Relaxed structures: Y2Mn2O7

Biaxial strain was applied to Y2Mn2O7 in the (001) plane. Positive strain is tensile. The atoms and the rest of the lattice relaxed, so that the only stress is the imposed one.

Y2Mn2O7 (Fd-3m), spin-polarized, relaxed in PBEsol (VASP):
{"group": "Fd-3m", "origin": 2, "cell": {"a": 9.855}, "sites": [["Mn", "16d", 0, 0, 0.5], ["O", "8a", 0.125, 0.125, 0.125], ["O", "48f", 0.0782, 0.375, 0.875], ["Y", "16c", 0, 0, 0]]}

Y2Mn2O7 (Fd-3m), -1.5% biaxial strain in the (001) plane, spin-polarized, relaxed in PBEsol (VASP):
{"group": "I4_1/amd", "origin": 2, "cell": {"a": 6.864, "c": 9.972}, "sites": [["Mn", "8d", 0, 0, 0.5], ["O", "4a", 0, 0.25, 0.875], ["O", "8e", 0, 0.25, 0.1714], ["O", "16g", 0.2032, 0.0468, 0.375], ["Y", "8c", 0, 0, 0]]}

Y2Mn2O7 (Fd-3m), -0.75% biaxial strain in the (001) plane, spin-polarized, relaxed in PBEsol (VASP):
{"group": "I4_1/amd", "origin": 2, "cell": {"a": 6.916, "c": 9.913}, "sites": [["Mn", "8d", 0, 0, 0.5], ["O", "4a", 0, 0.25, 0.875], ["O", "8e", 0, 0.25, 0.1716], ["O", "16g", 0.2032, 0.0468, 0.375], ["Y", "8c", 0, 0, 0]]}

Y2Mn2O7 (Fd-3m), +0.75% biaxial strain in the (001) plane, spin-polarized, relaxed in PBEsol (VASP):
{"group": "I4_1/amd", "origin": 2, "cell": {"a": 7.021, "c": 9.798}, "sites": [["Mn", "8d", 0, 0, 0.5], ["O", "4a", 0, 0.25, 0.875], ["O", "8e", 0, 0.25, 0.172], ["O", "16g", 0.2031, 0.0469, 0.375], ["Y", "8c", 0, 0, 0]]}

Y2Mn2O7 (Fd-3m), +1.5% biaxial strain in the (001) plane, spin-polarized, relaxed in PBEsol (VASP):
{"group": "I4_1/amd", "origin": 2, "cell": {"a": 7.073, "c": 9.742}, "sites": [["Mn", "8d", 0, 0, 0.5], ["O", "4a", 0, 0.25, 0.875], ["O", "8e", 0, 0.25, 0.1722], ["O", "16g", 0.203, 0.047, 0.375], ["Y", "8c", 0, 0, 0]]}

Y2Mn2O7 (Fd-3m), +1.5% biaxial strain in the (001) plane, other dimensions held, spin-polarized, relaxed in PBEsol (VASP):
{"group": "I4_1/amd", "origin": 2, "cell": {"a": 7.073, "c": 9.855}, "sites": [["Mn", "8d", 0, 0, 0.5], ["O", "4a", 0, 0.25, 0.875], ["O", "8e", 0, 0.25, 0.1722], ["O", "16g", 0.2029, 0.0471, 0.375], ["Y", "8c", 0, 0, 0]]}
